Relaxed structures: Hf3ZrTaS10

One point defect at a time was put into Hf3ZrTaS10: S vacancy (site 4 of 10); S vacancy (site 5 of 10). The perfect cell has 45 atoms. Its lattice was held, and the atoms relaxed.

Hf3ZrTaS10 (P3m1), relaxed in r2SCAN+D3(BJ):
{"group": "P3m1", "cell": {"a": 3.585, "c": 29.362}, "sites": [["Hf", "1a", 0, 0, 0.1994], ["Hf", "1a", 0, 0, 0.6016], ["Hf", "1a", 0, 0, 0.9984], ["S", "1b", "1/3", "2/3", 0.1498], ["S", "1b", "1/3", "2/3", 0.3502], ["S", "1b", "1/3", "2/3", 0.5521], ["S", "1b", "1/3", "2/3", 0.7516], ["S", "1b", "1/3", "2/3", 0.9488], ["S", "1c", "2/3", "1/3", 0.048], ["S", "1c", "2/3", "1/3", 0.249], ["S", "1c", "2/3", "1/3", 0.4511], ["S", "1c", "2/3", "1/3", 0.6512], ["S", "1c", "2/3", "1/3", 0.8483], ["Ta", "1a", 0, 0, 0.7999], ["Zr", "1a", 0, 0, 0.4006]]}

A neutral S vacancy (site 4 of 10) in Hf3ZrTaS10 (P3m1), 45-atom cell, relaxed in r2SCAN+D3(BJ):
{"group": "P31m", "cell": {"a": 6.21, "c": 29.362}, "sites": [["Hf", "3c", 0, 0.3333, 0.1993], ["Hf", "3c", 0, 0.3333, 0.6021], ["Hf", "3c", 0, 0.3334, 0.9979], ["S", "1a", 0, 0, 0.1496], ["S", "1a", 0, 0, 0.3503], ["S", "1a", 0, 0, 0.5526], ["S", "1a", 0, 0, 0.9483], ["S", "2b", "1/3", "2/3", 0.1496], ["S", "2b", "1/3", "2/3", 0.3503], ["S", "2b", "1/3", "2/3", 0.5527], ["S", "2b", "1/3", "2/3", 0.7502], ["S", "2b", "1/3", "2/3", 0.9478], ["S", "3c", 0, 0.6664, 0.0473], ["S", "3c", 0, 0.6667, 0.2488], ["S", "3c", 0, "2/3", 0.4512], ["S", "3c", 0, 0.6673, 0.6519], ["S", "3c", 0, 0.7081, 0.8465], ["Ta", "3c", 0, 0.4016, 0.8036], ["Zr", "3c", 0, "1/3", 0.4007]]}

A neutral S vacancy (site 4 of 10) in Hf3ZrTaS10 (P3m1), 45-atom cell, relaxed in rVV10:
{"group": "P31m", "cell": {"a": 6.278, "c": 29.281}, "sites": [["Hf", "3c", 0, 0.6665, 0.0019], ["Hf", "3c", 0, 0.6667, 0.3979], ["Hf", "3c", 0, 0.6667, 0.8008], ["S", "1a", 0, 0, 0.0522], ["S", "1a", 0, 0, 0.4481], ["S", "1a", 0, 0, 0.6504], ["S", "1a", 0, 0, 0.8512], ["S", "2b", "1/3", "2/3", 0.0528], ["S", "2b", "1/3", "2/3", 0.2514], ["S", "2b", "1/3", "2/3", 0.448], ["S", "2b", "1/3", "2/3", 0.6504], ["S", "2b", "1/3", "2/3", 0.8512], ["S", "3c", 0, 0.2916, 0.1529], ["S", "3c", 0, 0.3325, 0.3472], ["S", "3c", 0, 0.3333, 0.5481], ["S", "3c", 0, 0.3333, 0.7505], ["S", "3c", 0, 0.3336, 0.9517], ["Ta", "3c", 0, 0.5983, 0.1967], ["Zr", "3c", 0, 0.6667, 0.5993]]}

A neutral S vacancy (site 5 of 10) in Hf3ZrTaS10 (P3m1), 45-atom cell, relaxed in r2SCAN+D3(BJ):
{"group": "P31m", "cell": {"a": 6.21, "c": 29.362}, "sites": [["Hf", "3c", 0, 0.6665, 0.1993], ["Hf", "3c", 0, 0.6666, 0.6019], ["Hf", "3c", 0, 0.6667, 0.9985], ["S", "1a", 0, 0, 0.0481], ["S", "1a", 0, 0, 0.2489], ["S", "1a", 0, 0, 0.6513], ["S", "1a", 0, 0, 0.8485], ["S", "2b", "1/3", "2/3", 0.0481], ["S", "2b", "1/3", "2/3", 0.2492], ["S", "2b", "1/3", "2/3", 0.4527], ["S", "2b", "1/3", "2/3", 0.6513], ["S", "2b", "1/3", "2/3", 0.8485], ["S", "3c", 0, 0.305, 0.3504], ["S", "3c", 0, 0.3329, 0.5521], ["S", "3c", 0, 0.3333, 0.1499], ["S", "3c", 0, 0.3333, 0.7518], ["S", "3c", 0, 0.3333, 0.9489], ["Ta", "3c", 0, 0.6666, 0.8002], ["Zr", "3c", 0, 0.6198, 0.3977]]}

A neutral S vacancy (site 5 of 10) in Hf3ZrTaS10 (P3m1), 45-atom cell, relaxed in rVV10:
{"group": "P31m", "cell": {"a": 6.278, "c": 29.281}, "sites": [["Hf", "3c", 0, "1/3", 0.0015], ["Hf", "3c", 0, 0.3334, 0.3982], ["Hf", "3c", 0, 0.3336, 0.8007], ["S", "1a", 0, 0, 0.1506], ["S", "1a", 0, 0, 0.3479], ["S", "1a", 0, 0, 0.7504], ["S", "1a", 0, 0, 0.9511], ["S", "2b", "1/3", "2/3", 0.1506], ["S", "2b", "1/3", "2/3", 0.3479], ["S", "2b", "1/3", "2/3", 0.5463], ["S", "2b", "1/3", "2/3", 0.7501], ["S", "2b", "1/3", "2/3", 0.9511], ["S", "3c", 0, 0.6667, 0.0519], ["S", "3c", 0, 0.6667, 0.2491], ["S", "3c", 0, 0.6667, 0.851], ["S", "3c", 0, 0.6673, 0.4488], ["S", "3c", 0, 0.6948, 0.6501], ["Ta", "3c", 0, 0.3334, 0.1998], ["Zr", "3c", 0, 0.3802, 0.602]]}
